Relaxed structures: ZnS

In ZnS, one Zn atom in 15 (site 2 of 5) was replaced by Si, Co or Se. All runs used one cell of 30 atoms, in which the atoms and the lattice relaxed.

ZnS (Cm), relaxed in r2SCAN+rVV10:
{"group": "Cm", "cell": {"a": 6.567, "b": 3.792, "c": 15.701, "beta": 98.02}, "sites": [["S", "2a", 0.0498, 0.5, 0.6502], ["S", "2a", 0.1837, 0.5, 0.0504], ["S", "2a", 0.3169, 0.5, 0.4501], ["S", "2a", 0.4167, 0, 0.2499], ["S", "2a", 0.45, 0.5, 0.8503], ["Zn", "2a", 0.0002, 0, 0.0001], ["Zn", "2a", 0.0998, 0.5, 0.7999], ["Zn", "2a", 0.2333, 0.5, 0.1998], ["Zn", "2a", 0.3663, 0.5, 0.5998], ["Zn", "2a", 0.4667, 0, 0.3997]]}

Si substituting for Zn (site 2 of 5) in ZnS (Cm), 1 in 15, relaxed in HSE06:
30
Lattice="-5.7418 3.2882 -0.0829 5.7649 3.3284 0.1657 -2.2664 -1.3085 -15.9144" pbc="T T T"
Zn -2.227 -1.286 -15.907
Zn -4.121 2.004 -15.889
Zn -0.302 2.046 -15.806
S -0.322 -0.186 -15.053
S -2.239 3.12 -15.05
S 1.606 3.118 -14.967
Zn -0.37 -0.214 -12.681
Zn -2.295 3.097 -12.709
Zn 1.558 3.081 -12.626
S -2.327 0.882 -11.966
S -0.376 4.161 -11.883
S 1.527 0.882 -11.82
Zn -2.411 0.867 -9.625
Zn -0.431 4.095 -9.542
Zn 1.476 0.852 -9.444
S -0.54 -0.312 -8.924
S -2.344 3.047 -8.684
S 1.49 3.064 -8.601
Si 0.142 0.082 -6.588
Zn -1.938 3.311 -6.333
Zn 1.921 3.283 -6.25
S -1.823 1.04 -5.618
S 0.012 4.518 -5.535
S 2.126 1.227 -5.214
Zn -1.799 1.123 -3.204
Zn 0.096 4.497 -3.121
Zn 2.086 1.204 -2.938
S 0.101 0.058 -2.346
S -1.768 3.316 -2.329
S 2.011 3.427 -2.246

Si substituting for Zn (site 2 of 5) in ZnS (Cm), 1 in 15, relaxed in PBEsol (doubtful: this method may have relaxed the cell to another structure than the given one):
30
Lattice="-5.6854 3.28 -0.0033 5.6875 3.2837 0.0066 -1.9095 -1.1025 -15.7329" pbc="T T T"
Zn -1.898 -1.096 -15.73
Zn -3.82 2.185 -15.692
Zn -0.016 2.163 -15.689
S -1.912 3.277 -14.956
S 1.884 3.269 -14.953
S -0.022 -0.013 -14.888
Zn -1.907 3.279 -12.643
Zn 1.888 3.272 -12.64
Zn -0.015 -0.009 -12.533
S -1.939 1.107 -11.848
S 1.911 1.103 -11.839
S -0.009 4.331 -11.845
Zn -1.954 1.109 -9.52
Zn 1.918 1.108 -9.51
Zn -0.014 4.318 -9.517
S -0.021 -0.012 -8.995
S -1.91 3.272 -8.633
S 1.881 3.274 -8.63
Si 0.003 0.002 -6.376
Zn -1.895 3.279 -6.291
Zn 1.894 3.283 -6.288
S -1.961 1.127 -5.4
S 1.97 1.138 -5.392
S -0.002 4.302 -5.397
Zn -1.908 1.106 -3.068
Zn 1.923 1.11 -3.07
Zn 0.006 4.358 -3.065
S 0.01 0.006 -2.336
S -1.891 3.285 -2.289
S 1.902 3.284 -2.285

Si substituting for Zn (site 2 of 5) in ZnS (Cm), 1 in 15, relaxed in r2SCAN:
30
Lattice="-5.7004 3.2703 -0.0836 5.7185 3.3016 0.1672 -2.253 -1.3008 -15.8371" pbc="T T T"
Zn -2.214 -1.278 -15.83
Zn -4.098 1.99 -15.809
Zn -0.308 2.028 -15.726
S -0.325 -0.188 -14.976
S -2.23 3.098 -14.976
S 1.586 3.092 -14.892
Zn -2.287 3.075 -12.652
Zn -0.373 -0.216 -12.618
Zn 1.538 3.053 -12.568
S -2.317 0.876 -11.911
S 1.51 0.872 -11.76
S -0.382 4.127 -11.827
Zn -2.406 0.859 -9.585
Zn -0.44 4.059 -9.501
Zn 1.451 0.838 -9.399
S -0.551 -0.318 -8.896
S -2.339 3.021 -8.639
S 1.465 3.035 -8.555
Si 0.162 0.094 -6.559
Zn -1.916 3.295 -6.307
Zn 1.913 3.265 -6.223
S -1.805 1.045 -5.581
S 0.02 4.486 -5.498
S 2.112 1.219 -5.183
Zn -1.785 1.12 -3.189
Zn 0.095 4.466 -3.106
Zn 2.07 1.195 -2.914
S 0.099 0.057 -2.331
S -1.757 3.294 -2.312
S 1.992 3.403 -2.228

Si substituting for Zn (site 2 of 5) in ZnS (Cm), 1 in 15, relaxed in r2SCAN+rVV10:
30
Lattice="-5.6725 3.2606 -0.0896 5.6849 3.2822 0.1793 -2.2658 -1.3082 -15.7857" pbc="T T T"
Zn -2.225 -1.285 -15.777
Zn -4.1 1.97 -15.76
Zn -0.331 2.007 -15.671
S -0.346 -0.2 -14.922
S -2.244 3.073 -14.921
S 1.551 3.063 -14.831
Zn -0.397 -0.229 -12.575
Zn -2.307 3.049 -12.607
Zn 1.5 3.02 -12.517
S -2.333 0.858 -11.87
S -0.411 4.093 -11.781
S 1.473 0.85 -11.707
Zn -2.433 0.839 -9.555
Zn -0.477 4.017 -9.466
Zn 1.403 0.81 -9.353
S -0.595 -0.343 -8.858
S -2.368 2.987 -8.601
S 1.415 2.999 -8.511
Si 0.18 0.104 -6.556
Zn -1.905 3.289 -6.287
Zn 1.908 3.249 -6.197
S -1.779 1.041 -5.569
S 0.025 4.482 -5.48
S 2.087 1.205 -5.155
Zn -1.764 1.121 -3.19
Zn 0.101 4.454 -3.1
Zn 2.067 1.193 -2.89
S 0.104 0.06 -2.319
S -1.74 3.283 -2.306
S 1.986 3.394 -2.216

Co substituting for Zn (site 2 of 5) in ZnS (Cm), 1 in 15, spin-polarized, relaxed in HSE06:
30
Lattice="-5.7488 3.3192 -0.0002 5.7488 3.3191 0.0003 -1.9169 -1.1067 -15.6826" pbc="T T T"
Zn 3.831 2.212 -15.68
S -0.001 -0.001 -14.896
S -1.918 3.318 -14.894
S 1.914 3.318 -14.894
Zn 0 0 -12.546
Zn -1.917 3.318 -12.544
Zn 1.915 3.319 -12.543
S -1.916 1.105 -11.762
S 1.915 1.106 -11.762
S -0.001 4.426 -11.762
Zn -1.914 1.104 -9.409
Zn 1.912 1.104 -9.409
Zn -0.001 4.429 -9.409
S -0.001 -0.001 -8.609
S -1.917 3.319 -8.626
S 1.915 3.319 -8.626
Co 0.001 0.001 -6.266
Zn -1.915 3.32 -6.274
Zn 1.917 3.32 -6.274
S -1.905 1.101 -5.494
S 1.907 1.101 -5.494
S 0.001 4.438 -5.494
Zn -1.915 1.106 -3.141
Zn 1.916 1.106 -3.14
Zn 0 4.426 -3.141
S 0 0 -2.35
S -1.916 3.319 -2.354
S 1.917 3.319 -2.354
Zn -1.917 3.318 0
Zn 1.915 3.319 0

Co substituting for Zn (site 2 of 5) in ZnS (Cm), 1 in 15, spin-polarized, relaxed in PBEsol:
30
Lattice="-5.6597 3.2677 -0.0003 5.6597 3.2676 0.0005 -1.8876 -1.0898 -15.4776" pbc="T T T"
Zn 3.769 2.176 -15.471
S 0 0 -14.703
S -1.889 3.263 -14.695
S 1.881 3.268 -14.695
Zn 0.001 0 -12.389
Zn -1.888 3.265 -12.376
Zn 1.884 3.268 -12.376
S -1.884 1.085 -11.598
S 1.883 1.087 -11.598
S -0.002 4.361 -11.598
Zn -1.877 1.082 -9.275
Zn 1.875 1.083 -9.276
Zn -0.001 4.368 -9.275
S -1.888 3.267 -8.506
S 1.885 3.267 -8.506
S -0.001 0 -8.444
Co 0.002 0.001 -6.189
Zn -1.885 3.269 -6.187
Zn 1.888 3.268 -6.187
S -1.834 1.061 -5.439
S 1.838 1.061 -5.438
S 0.002 4.416 -5.439
Zn -1.879 1.085 -3.118
Zn 1.879 1.085 -3.116
Zn 0 4.366 -3.118
S 0 0 -2.311
S -1.886 3.268 -2.337
S 1.887 3.268 -2.337
Zn -1.887 3.266 -0.011
Zn 1.885 3.269 -0.011

Co substituting for Zn (site 2 of 5) in ZnS (Cm), 1 in 15, spin-polarized, relaxed in r2SCAN:
30
Lattice="-5.7039 3.2932 -0.0002 5.7038 3.2931 0.0004 -1.9022 -1.0982 -15.5879" pbc="T T T"
Zn 3.8 2.194 -15.584
S -0.001 -0.001 -14.806
S -1.903 3.29 -14.802
S 1.898 3.293 -14.802
Zn 0 0 -12.474
Zn -1.902 3.292 -12.468
Zn 1.9 3.293 -12.468
S -1.901 1.096 -11.688
S 1.899 1.096 -11.688
S -0.001 4.393 -11.687
Zn -1.897 1.094 -9.35
Zn 1.895 1.094 -9.35
Zn -0.001 4.397 -9.35
S -1.902 3.292 -8.571
S 1.9 3.293 -8.571
S -0.001 -0.001 -8.539
Co 0.001 0.001 -6.231
Zn -1.9 3.294 -6.236
Zn 1.902 3.294 -6.236
S -1.877 1.085 -5.465
S 1.88 1.085 -5.464
S 0.001 4.418 -5.465
Zn -1.898 1.096 -3.128
Zn 1.899 1.096 -3.127
Zn 0 4.394 -3.128
S 0 0 -2.331
S -1.901 3.293 -2.343
S 1.902 3.294 -2.343
Zn -1.902 3.292 -0.004
Zn 1.9 3.293 -0.004

Co substituting for Zn (site 2 of 5) in ZnS (Cm), 1 in 15, spin-polarized, relaxed in r2SCAN+rVV10:
30
Lattice="-5.6802 3.2796 -0.0002 5.6801 3.2794 0.0005 -1.8943 -1.0937 -15.5333" pbc="T T T"
Zn 3.784 2.184 -15.529
S -0.001 -0.001 -14.753
S -1.896 3.276 -14.749
S 1.89 3.279 -14.749
Zn 0 0 -12.431
Zn -1.894 3.278 -12.425
Zn 1.892 3.279 -12.425
S -1.892 1.091 -11.646
S 1.891 1.092 -11.646
S -0.002 4.375 -11.646
Zn -1.888 1.089 -9.318
Zn 1.886 1.089 -9.318
Zn -0.001 4.379 -9.318
S -0.001 -0.001 -8.507
S -1.895 3.279 -8.54
S 1.892 3.279 -8.54
Co 0.001 0.001 -6.209
Zn -1.892 3.28 -6.215
Zn 1.895 3.28 -6.215
S -1.868 1.08 -5.446
S 1.871 1.08 -5.445
S 0.001 4.401 -5.445
Zn -1.89 1.092 -3.118
Zn 1.891 1.092 -3.117
Zn 0 4.376 -3.118
S 0 0 -2.322
S -1.893 3.28 -2.334
S 1.894 3.28 -2.334
Zn -1.894 3.278 -0.004
Zn 1.892 3.28 -0.004

Se substituting for Zn (site 2 of 5) in ZnS (Cm), 1 in 15, relaxed in HSE06:
30
Lattice="-5.7896 3.2783 -0.0087 5.8454 3.3748 0.0174 -1.9844 -1.1457 -15.8439" pbc="T T T"
Zn -1.927 -1.112 -15.838
Zn -3.856 2.194 -15.802
Zn 0.028 2.217 -15.794
S -0.006 -0.003 -15.01
S -1.917 3.315 -15.046
S 1.968 3.335 -15.037
Zn -1.934 3.309 -12.701
Zn 1.955 3.324 -12.693
Zn -0.011 -0.006 -12.646
S -1.978 1.087 -11.929
S 1.934 1.117 -11.886
S 0.008 4.397 -11.92
Zn -1.996 1.101 -9.581
Zn 0.012 4.374 -9.573
Zn 1.992 1.15 -9.513
S 0.002 0.001 -8.981
S -1.904 3.292 -8.706
S 1.955 3.358 -8.697
Se -0.657 -0.379 -6.582
Zn -1.996 3.338 -6.332
Zn 1.949 3.256 -6.323
S -2.112 1.123 -5.438
S 2.02 1.166 -5.446
S -0.027 4.263 -5.429
Zn 2.062 1.191 -3.17
Zn -1.866 1.122 -3.051
Zn 0.095 4.476 -3.042
S 0.096 0.055 -2.355
S -1.837 3.349 -2.309
S 2.038 3.387 -2.3

Se substituting for Zn (site 2 of 5) in ZnS (Cm), 1 in 15, relaxed in PBEsol:
30
Lattice="-5.7154 3.2453 -0.01 5.7626 3.327 0.0201 -1.9622 -1.1329 -15.6377" pbc="T T T"
Zn -3.811 2.169 -15.597
Zn 0.02 2.187 -15.587
S -0.011 -0.006 -14.812
S -1.9 3.275 -14.848
S 1.934 3.29 -14.838
Zn -0.014 -0.008 -12.482
Zn -1.914 3.27 -12.536
Zn 1.922 3.28 -12.526
S -1.954 1.076 -11.77
S 0.002 4.342 -11.76
S 1.904 1.099 -11.726
Zn -1.981 1.094 -9.452
Zn 1.971 1.138 -9.384
Zn 0.004 4.31 -9.442
S 0 0 -8.871
S -1.886 3.253 -8.583
S 1.921 3.312 -8.572
Se -0.655 -0.378 -6.521
Zn 1.924 3.2 -6.229
Zn -1.982 3.311 -6.239
S -2.113 1.139 -5.361
S 1.942 1.121 -5.379
S -0.023 4.173 -5.351
Zn 2.042 1.179 -3.127
Zn -1.835 1.117 -3.025
Zn 0.097 4.424 -3.015
S 0.1 0.058 -2.328
S -1.813 3.315 -2.279
S 2.011 3.345 -2.269
Zn 0.056 0.032 0.001

Se substituting for Zn (site 2 of 5) in ZnS (Cm), 1 in 15, relaxed in r2SCAN:
30
Lattice="-5.7529 3.2637 -0.0085 5.8028 3.3503 0.0169 -1.9693 -1.137 -15.7466" pbc="T T T"
Zn -3.831 2.184 -15.704
Zn 0.026 2.204 -15.695
S -1.907 3.298 -14.951
S -0.006 -0.004 -14.918
S 1.953 3.314 -14.943
Zn -0.01 -0.006 -12.573
Zn -1.922 3.293 -12.625
Zn 1.941 3.303 -12.617
S -1.963 1.084 -11.856
S 1.922 1.11 -11.812
S 0.007 4.372 -11.847
Zn -1.986 1.101 -9.524
Zn 1.986 1.147 -9.455
Zn 0.01 4.344 -9.515
S 0.006 0.003 -8.935
S -1.892 3.274 -8.649
S 1.94 3.338 -8.641
Se -0.651 -0.376 -6.552
Zn 1.935 3.233 -6.281
Zn -1.985 3.323 -6.289
S -2.117 1.142 -5.398
S 2.004 1.157 -5.407
S -0.02 4.209 -5.389
Zn 2.048 1.183 -3.145
Zn -1.856 1.12 -3.04
Zn 0.092 4.447 -3.031
S 0.092 0.053 -2.344
S -1.828 3.331 -2.29
S 2.02 3.365 -2.282
Zn 0.055 0.032 0.001

Se substituting for Zn (site 2 of 5) in ZnS (Cm), 1 in 15, relaxed in r2SCAN+rVV10:
30
Lattice="-5.7279 3.249 -0.0077 5.7781 3.336 0.0153 -1.9578 -1.1303 -15.6908" pbc="T T T"
Zn -3.811 2.177 -15.648
Zn 0.03 2.196 -15.641
S -0.002 -0.001 -14.862
S -1.894 3.286 -14.9
S 1.949 3.301 -14.892
Zn -1.909 3.281 -12.583
Zn 1.937 3.291 -12.575
Zn -0.005 -0.003 -12.526
S -1.951 1.082 -11.814
S 1.919 1.108 -11.769
S 0.012 4.354 -11.806
Zn -1.972 1.098 -9.49
Zn 0.015 4.328 -9.483
Zn 1.986 1.147 -9.421
S 0.014 0.008 -8.905
S -1.877 3.262 -8.616
S 1.937 3.329 -8.608
Se -0.655 -0.378 -6.533
Zn 1.92 3.215 -6.261
Zn -1.984 3.305 -6.269
S -2.115 1.135 -5.374
S 1.975 1.14 -5.394
S -0.025 4.186 -5.367
Zn 2.041 1.179 -3.138
Zn -1.844 1.117 -3.029
Zn 0.095 4.43 -3.021
S 0.097 0.056 -2.335
S -1.819 3.319 -2.282
S 2.015 3.35 -2.275
Zn 0.057 0.033 0
